Crystal record: Na2Ga2GeSn (P-6m2)

Na2Ga2GeSn was built from Sr2Zn2GeSn (P-6m2) by replacing Sr by Na, then replacing Zn by Ga.

How was it computed?
Structure relaxed by r2SCAN in the program VASP. Relaxed separately: the hybrid HSE06 (our DFT code) and PBEsol (VASP).

Computing times, on virtual CPUs of a shared AMD EPYC server
Method | k-points | One run
r2SCAN (VASP) | 10×10×6 | not given
PBEsol (VASP) | 10×10×6 | not given
r2SCAN+SOC (our DFT code) | 10×10×6 | 98 s on 1 CPU
HSE06 (our DFT code) | 8×8×5 | 61 s on 4 CPUs
One run is the wall time to compute the 6-atom cell from scratch, at fixed geometry with those k-points, plus any analysis of its bands, orbitals and charges, which differs between methods.

A machine-learned potential finds that this structure, once disturbed, distorts and gains at least 86 meV per atom. Optical values are for the mean permittivity over polarisations, from direct transitions, broadened by 0.1 eV or more, and lack excitons, local fields and phonons. They have a k-mesh of their own (16×16×10), which can leave them a few per cent off. Free electrons have Gaussian fillings of 0.2 eV here, and an assumed damping of 0.1 eV. In tests on known metals, the reflectance of orange or red light was typically 5 points off, but up to 30 in coloured ones such as copper and gold. In tests on known crystals, the index and extinction at 193 nm were typically 0.1 off, and at times 0.6. HSE06 tends to make a metal's bands too wide and its moments too large, so a GGA is often nearer to measurement.

What does the calculation predict?
Property | Method and value
Formation energy (eV/atom) | r2SCAN gives −0.076, HSE06 gives −0.030, PBEsol gives −0.080
Volume per atom (Å³) | r2SCAN gives 20.98, HSE06 gives 21.38, PBEsol gives 20.75
Reflectance at 589 nm (%) | r2SCAN gives 55.4, PBEsol gives 68.5
Refractive index at 589 nm | r2SCAN gives 2.80, PBEsol gives 2.82
Extinction coefficient at 193 nm | r2SCAN gives 2.04, PBEsol gives 1.97

It has no band gap in r2SCAN, and the states at the Fermi level are mainly Ge p, Sn p and Ga p. It has none in HSE06 either.

What is known of its stability?
At 0 K, PBEsol+SOC in our DFT code finds it unstable, with imaginary vibration at the zone centre (down to 68i cm⁻¹).

Where are the atoms?
The crystal is hexagonal (P-6m2). Its primitive cell in extended XYZ format, in Å:
6
Lattice="4.8332 0 0 -2.4166 4.1857 0 0 0 6.2224" pbc="T T T"
Ga 0 2.79 0
Ga 2.417 1.395 3.111
Ge 2.417 1.395 0
Na 0 0 1.494
Na 0 0 4.729
Sn 0 2.79 3.111